Relaxed structures: PdAuIn3

In PdAuIn3, every Pd atom was replaced by Ni, Cu, Ag or Pt. Each began in the structure of PdAuIn3, and the atoms and the lattice relaxed within its symmetry.

PdAuIn3 (P2/m), relaxed in r2SCAN (VASP):
{"group": "P2/m", "cell": {"a": 5.634, "b": 4.618, "c": 8.141, "beta": 91.0}, "sites": [["Au", "2m", 0.1891, 0, 0.3302], ["In", "1a", 0, 0, 0], ["In", "1f", 0, 0.5, 0.5], ["In", "2m", 0.3285, 0, 0.6743], ["In", "2n", 0.361, 0.5, 0.1561], ["Pd", "2n", 0.1465, 0.5, 0.8315]]}

PdAuIn3 (P2/m), relaxed in PBEsol (GPAW):
{"group": "P2/m", "cell": {"a": 5.583, "b": 4.59, "c": 8.078, "beta": 90.82}, "sites": [["Au", "2m", 0.1825, 0, 0.3308], ["In", "1a", 0, 0, 0], ["In", "1f", 0, 0.5, 0.5], ["In", "2m", 0.333, 0, 0.6748], ["In", "2n", 0.3618, 0.5, 0.1564], ["Pd", "2n", 0.1442, 0.5, 0.8318]]}

NiAuIn3 (P2/m), relaxed in PBEsol (GPAW):
{"group": "P2/m", "cell": {"a": 5.5, "b": 4.481, "c": 7.932, "beta": 92.21}, "sites": [["Au", "2m", 0.1943, 0, 0.3366], ["In", "1a", 0, 0, 0], ["In", "1f", 0, 0.5, 0.5], ["In", "2m", 0.3202, 0, 0.6917], ["In", "2n", 0.3634, 0.5, 0.1523], ["Ni", "2n", 0.1365, 0.5, 0.8382]]}

CuAuIn3 (P2/m), unstable to distortion according to a learned potential, relaxed in PBEsol (GPAW):
{"group": "P2/m", "cell": {"a": 5.973, "b": 4.451, "c": 7.826, "beta": 92.87}, "sites": [["Au", "2m", 0.2192, 0, 0.3338], ["Cu", "2n", 0.1525, 0.5, 0.8428], ["In", "1a", 0, 0, 0], ["In", "1f", 0, 0.5, 0.5], ["In", "2m", 0.311, 0, 0.6861], ["In", "2n", 0.3691, 0.5, 0.1575]]}

AgAuIn3 (P2/m), relaxed in PBEsol (GPAW):
{"group": "P2/m", "cell": {"a": 6.038, "b": 4.566, "c": 8.1, "beta": 92.44}, "sites": [["Ag", "2n", 0.1659, 0.5, 0.834], ["Au", "2m", 0.2, 0, 0.3256], ["In", "1a", 0, 0, 0], ["In", "1f", 0, 0.5, 0.5], ["In", "2m", 0.3305, 0, 0.6635], ["In", "2n", 0.3608, 0.5, 0.1635]]}

PtAuIn3 (P2/m), relaxed in r2SCAN (VASP):
{"group": "P2/m", "cell": {"a": 5.706, "b": 4.582, "c": 8.146, "beta": 92.03}, "sites": [["Au", "2m", 0.1982, 0, 0.3294], ["In", "1a", 0, 0, 0], ["In", "1f", 0, 0.5, 0.5], ["In", "2m", 0.3258, 0, 0.6719], ["In", "2n", 0.3491, 0.5, 0.1521], ["Pt", "2n", 0.167, 0.5, 0.8253]]}

PtAuIn3 (P2/m), relaxed in PBEsol (GPAW):
{"group": "P2/m", "cell": {"a": 5.614, "b": 4.59, "c": 8.08, "beta": 91.24}, "sites": [["Au", "2m", 0.189, 0, 0.3324], ["In", "1a", 0, 0, 0], ["In", "1f", 0, 0.5, 0.5], ["In", "2m", 0.3305, 0, 0.6748], ["In", "2n", 0.3535, 0.5, 0.1553], ["Pt", "2n", 0.1575, 0.5, 0.8291]]}

CuAuIn3 (P2/m), held on the lattice of PdAuIn3, relaxed in r2SCAN (VASP):
{"group": "P2/m", "cell": {"a": 5.634, "b": 4.618, "c": 8.141, "beta": 90.99}, "sites": [["Au", "2m", 0.2194, 0, 0.3389], ["Cu", "2n", 0.1472, 0.5, 0.8548], ["In", "1a", 0, 0, 0], ["In", "1f", 0, 0.5, 0.5], ["In", "2m", 0.2991, 0, 0.6867], ["In", "2n", 0.3683, 0.5, 0.1637]]}

CuAuIn3 (P2/m), held on the lattice of PdAuIn3, relaxed in PBEsol (GPAW):
{"group": "P2/m", "cell": {"a": 5.584, "b": 4.59, "c": 8.077, "beta": 90.81}, "sites": [["Au", "2m", 0.2077, 0, 0.3332], ["Cu", "2n", 0.1434, 0.5, 0.8489], ["In", "1a", 0, 0, 0], ["In", "1f", 0, 0.5, 0.5], ["In", "2m", 0.3077, 0, 0.6815], ["In", "2n", 0.3692, 0.5, 0.1608]]}
